Relaxed structures: In2TeS

In In2TeS, every In atom was replaced by Ga, Hg or Pb. Each began in the structure of In2TeS, and the atoms and the lattice relaxed within its symmetry.

In2TeS (R-3m), unstable to distortion according to a learned potential, relaxed in r2SCAN (VASP):
{"group": "R-3m", "cell": {"a": 4.204, "c": 20.532}, "sites": [["In", "6c", 0, 0, 0.2583], ["S", "3a", 0, 0, 0], ["Te", "3b", 0, 0, 0.5]]}

Hg2TeS (R-3m), unstable to distortion according to a learned potential, relaxed in r2SCAN (VASP) (doubtful):
{"group": "R-3m", "cell": {"a": 4.09, "c": 20.473}, "sites": [["Hg", "6c", 0, 0, 0.2582], ["S", "3a", 0, 0, 0], ["Te", "3b", 0, 0, 0.5]]}

Pb2TeS (R-3m), held on the lattice of In2TeS, relaxed in PBE (GPAW):
{"group": "R-3m", "cell": {"a": 4.224, "c": 20.716}, "sites": [["Pb", "6c", 0, 0, 0.259], ["S", "3a", 0, 0, 0], ["Te", "3b", 0, 0, 0.5]]}
